Relaxed structures: Mg2GeSiN4

Films of Mg2GeSiN4 were cut with (010) or (110) faces. Each has the bulk's composition, and bare surfaces. Indices refer to the conventional cell of the ordered crystal (Pmn21). The in-plane lattice was held at the bulk's, and all atoms relaxed.

Mg2GeSiN4 (Pmn21), relaxed in PBEsol:
{"group": "Pmn2_1", "cell": {"a": 6.139, "b": 5.717, "c": 5.091}, "sites": [["Ge", "2a", 0, 0.6506, 0.5088], ["Mg", "4b", 0.2497, 0.8314, 0.9997], ["N", "2a", 0, 0.3607, 0.3507], ["N", "2a", 0, 0.6232, 0.8733], ["N", "4b", 0.2396, 0.1873, 0.9134], ["Si", "2a", 0, 0.3431, 0.009]]}

Mg2GeSiN4 (Pmn21), relaxed in r2SCAN+D3(BJ)-ATM:
{"group": "Pmn2_1", "cell": {"a": 6.122, "b": 5.687, "c": 5.069}, "sites": [["Ge", "2a", 0, 0.6508, 0.5089], ["Mg", "4b", 0.2497, 0.8314, 0.9994], ["N", "2a", 0, 0.3604, 0.3509], ["N", "2a", 0, 0.6232, 0.8735], ["N", "4b", 0.2395, 0.1876, 0.9133], ["Si", "2a", 0, 0.3428, 0.0093]]}

The (010) surface of Mg2GeSiN4 (Pmn21), 11.4 Å film, relaxed in HSE06:
32
Lattice="5.0775 0 0 0 6.128 0 0 0 22.5057" pbc="T T F"
N 4.633 1.473 6.626
N 4.633 4.655 6.626
Mg 2.621 1.523 6.7
Mg 2.621 4.605 6.7
Si 0.022 0 7.465
Ge 0.018 3.064 7.494
N 1.767 0 7.624
N 1.878 3.064 7.712
N 4.421 0 9.099
N 4.308 3.064 9.19
Ge 2.581 0 9.293
Si 2.586 3.064 9.319
N 2.087 1.596 10.19
N 2.087 4.532 10.19
Mg 5.062 1.532 10.273
Mg 5.062 4.596 10.273
Mg 2.524 1.532 12.232
Mg 2.524 4.596 12.232
N 4.626 1.468 12.316
N 4.626 4.66 12.316
Si 0.047 0 13.186
Ge 0.043 3.064 13.213
N 1.769 0 13.316
N 1.882 3.064 13.407
N 4.417 0 14.794
N 4.306 3.064 14.882
Ge 2.556 0 15.012
Si 2.56 3.064 15.041
Mg 0.083 1.541 15.805
Mg 0.083 4.587 15.805
N 2.094 1.591 15.88
N 2.094 4.537 15.88

The (010) surface of Mg2GeSiN4 (Pmn21), 11.4 Å film, relaxed in PBEsol:
32
Lattice="5.0912 0 0 0 6.1395 0 0 0 22.5057" pbc="T T F"
N 4.649 1.475 6.597
N 4.649 4.665 6.597
Mg 2.627 1.527 6.678
Mg 2.627 4.613 6.678
Si 0.02 0 7.45
Ge 0.016 3.07 7.478
N 1.771 0 7.612
N 1.884 3.07 7.699
N 4.436 0 9.092
N 4.321 3.07 9.183
Ge 2.589 0 9.287
Si 2.592 3.07 9.312
N 2.09 1.6 10.192
N 2.09 4.539 10.192
Mg 5.077 1.535 10.271
Mg 5.077 4.605 10.271
Mg 2.531 1.535 12.235
Mg 2.531 4.605 12.235
N 4.635 1.469 12.314
N 4.635 4.67 12.314
Si 0.046 0 13.193
Ge 0.043 3.07 13.219
N 1.775 0 13.323
N 1.89 3.07 13.413
N 4.43 0 14.807
N 4.317 3.07 14.894
Ge 2.562 0 15.027
Si 2.566 3.07 15.055
Mg 0.082 1.543 15.828
Mg 0.082 4.596 15.828
N 2.103 1.595 15.909
N 2.103 4.545 15.909

The (010) surface of Mg2GeSiN4 (Pmn21), 11.4 Å film, relaxed in r2SCAN:
32
Lattice="5.0827 0 0 0 6.137 0 0 0 22.5057" pbc="T T F"
N 4.637 1.474 6.621
N 4.637 4.663 6.621
Mg 2.618 1.526 6.687
Mg 2.618 4.611 6.687
Si 0.023 0 7.462
Ge 0.018 3.068 7.491
N 1.77 0 7.62
N 1.883 3.068 7.708
N 4.429 0 9.099
N 4.314 3.068 9.191
Ge 2.587 0 9.292
Si 2.59 3.068 9.317
N 2.088 1.6 10.19
N 2.088 4.537 10.19
Mg 5.068 1.534 10.273
Mg 5.068 4.603 10.273
Mg 2.527 1.534 12.232
Mg 2.527 4.603 12.232
N 4.629 1.469 12.315
N 4.629 4.668 12.315
Si 0.049 0 13.189
Ge 0.045 3.068 13.214
N 1.772 0 13.315
N 1.888 3.068 13.407
N 4.424 0 14.798
N 4.311 3.068 14.886
Ge 2.559 0 15.015
Si 2.564 3.068 15.044
Mg 0.077 1.542 15.819
Mg 0.077 4.595 15.819
N 2.096 1.595 15.885
N 2.096 4.542 15.885

The (010) surface of Mg2GeSiN4 (Pmn21), 11.4 Å film, relaxed in r2SCAN+D3(BJ)-ATM:
32
Lattice="5.0689 0 0 0 6.1222 0 0 0 22.5057" pbc="T T F"
N 4.625 1.471 6.624
N 4.625 4.651 6.624
Mg 2.609 1.523 6.691
Mg 2.609 4.599 6.691
Si 0.023 0 7.468
Ge 0.017 3.061 7.497
N 1.766 0 7.627
N 1.879 3.061 7.715
N 4.419 0 9.103
N 4.304 3.061 9.196
Ge 2.579 0 9.297
Si 2.583 3.061 9.323
N 2.082 1.596 10.195
N 2.082 4.526 10.195
Mg 5.055 1.53 10.276
Mg 5.055 4.592 10.276
Mg 2.521 1.531 12.229
Mg 2.521 4.591 12.229
N 4.616 1.465 12.311
N 4.616 4.657 12.311
Si 0.048 0 13.183
Ge 0.045 3.061 13.208
N 1.769 0 13.31
N 1.884 3.061 13.402
N 4.413 0 14.791
N 4.301 3.061 14.878
Ge 2.552 0 15.008
Si 2.557 3.061 15.038
Mg 0.074 1.538 15.814
Mg 0.074 4.584 15.814
N 2.09 1.59 15.882
N 2.09 4.532 15.882

The (110) surface of Mg2GeSiN4 (Pmn21), 8.4 Å film, relaxed in HSE06:
32
Lattice="8.3666 0 0 0 5.0775 0 0 0 20.5356" pbc="T T F"
N 7.607 1.853 6.589
Mg 5.769 2.605 6.848
Ge 7.337 0.14 6.874
N 5.624 4.628 6.936
Mg 2.178 0.054 7.501
N 1.986 2.024 7.577
N 0.311 4.287 7.595
Si 0.406 2.517 7.746
Si 5.167 0.052 8.589
N 5.265 1.788 8.616
Mg 3.38 2.529 8.881
N 3.54 4.623 8.961
N 8.155 2.114 9.422
Mg 8.282 5.058 9.604
N 6.315 4.448 9.698
Ge 6.401 2.592 9.834
Ge 3.015 0.054 10.702
N 3.101 1.91 10.838
Mg 1.134 2.519 10.931
N 1.26 4.652 11.113
N 5.876 2.084 11.575
Mg 6.036 5.068 11.655
Si 4.249 2.59 11.947
N 4.151 4.326 11.92
Si 0.644 5.055 12.79
N 0.738 1.748 12.941
Mg 7.238 2.593 13.035
N 7.43 4.562 12.959
N 3.791 2.089 13.6
Mg 3.647 0.067 13.688
Ge 2.079 2.678 13.662
N 1.809 4.392 13.947

The (110) surface of Mg2GeSiN4 (Pmn21), 8.4 Å film, relaxed in PBEsol:
32
Lattice="8.389 0 0 0 5.0912 0 0 0 20.5356" pbc="T T F"
N 7.617 1.862 6.58
Mg 5.769 2.611 6.837
Ge 7.345 0.137 6.864
N 5.616 4.643 6.919
Mg 2.188 0.049 7.483
N 1.993 2.028 7.564
N 0.314 4.296 7.584
Si 0.403 2.52 7.739
Si 5.177 0.052 8.584
N 5.272 1.795 8.615
Mg 3.383 2.537 8.882
N 3.543 4.631 8.954
N 8.183 2.119 9.422
Mg 8.308 5.074 9.592
N 6.336 4.465 9.695
Ge 6.42 2.601 9.833
Ge 3.021 0.055 10.703
N 3.105 1.919 10.841
Mg 1.133 2.529 10.943
N 1.258 4.665 11.114
N 5.898 2.086 11.582
Mg 6.058 5.083 11.654
N 4.169 4.341 11.92
Si 4.264 2.598 11.951
Si 0.649 5.066 12.797
N 0.738 1.751 12.952
N 7.448 4.574 12.972
Mg 7.253 2.595 13.053
N 3.825 2.097 13.617
Mg 3.672 0.065 13.699
Ge 2.096 2.683 13.672
N 1.824 4.408 13.956

The (110) surface of Mg2GeSiN4 (Pmn21), 8.4 Å film, relaxed in r2SCAN:
32
Lattice="8.3765 0 0 0 5.0827 0 0 0 20.5356" pbc="T T F"
N 7.612 1.856 6.591
Mg 5.766 2.602 6.839
Ge 7.347 0.134 6.855
N 5.626 4.631 6.933
Mg 2.19 0.049 7.486
N 1.991 2.024 7.573
N 0.315 4.29 7.591
Si 0.409 2.519 7.742
Si 5.175 0.055 8.589
N 5.27 1.792 8.617
Mg 3.385 2.533 8.881
N 3.545 4.627 8.957
N 8.172 2.118 9.423
Mg 8.292 5.066 9.595
N 6.325 4.458 9.7
Ge 6.412 2.598 9.835
Ge 3.015 0.057 10.701
N 3.102 1.916 10.836
Mg 1.135 2.525 10.941
N 1.255 4.66 11.113
N 5.882 2.086 11.579
Mg 6.042 5.075 11.655
Si 4.252 2.596 11.946
N 4.157 4.333 11.919
Si 0.641 5.06 12.793
N 0.736 1.749 12.945
Mg 7.238 2.591 13.049
N 7.436 4.565 12.963
N 3.801 2.09 13.603
Mg 3.661 0.061 13.697
Ge 2.08 2.675 13.681
N 1.815 4.398 13.944

The (110) surface of Mg2GeSiN4 (Pmn21), 8.4 Å film, relaxed in r2SCAN+D3(BJ)-ATM:
32
Lattice="8.3563 0 0 0 5.0689 0 0 0 20.5356" pbc="T T F"
N 7.589 1.855 6.593
Mg 5.74 2.592 6.841
Ge 7.325 0.134 6.858
N 5.603 4.62 6.935
Mg 2.189 0.046 7.483
N 1.992 2.02 7.565
N 0.314 4.281 7.594
Si 0.41 2.512 7.742
Si 5.159 0.054 8.593
N 5.255 1.789 8.621
Mg 3.373 2.526 8.885
N 3.532 4.614 8.961
N 8.157 2.111 9.421
Mg 8.276 5.051 9.592
N 6.313 4.447 9.699
Ge 6.4 2.591 9.834
Ge 3.004 0.056 10.702
N 3.092 1.912 10.837
Mg 1.128 2.517 10.943
N 1.247 4.646 11.115
N 5.872 2.079 11.575
Mg 6.031 5.06 11.651
Si 4.245 2.589 11.942
N 4.149 4.323 11.914
Si 0.638 5.047 12.794
N 0.734 1.747 12.942
N 7.412 4.555 12.971
Mg 7.216 2.58 13.053
N 3.801 2.085 13.6
Mg 3.664 0.057 13.695
Ge 2.08 2.668 13.677
N 1.815 4.389 13.943
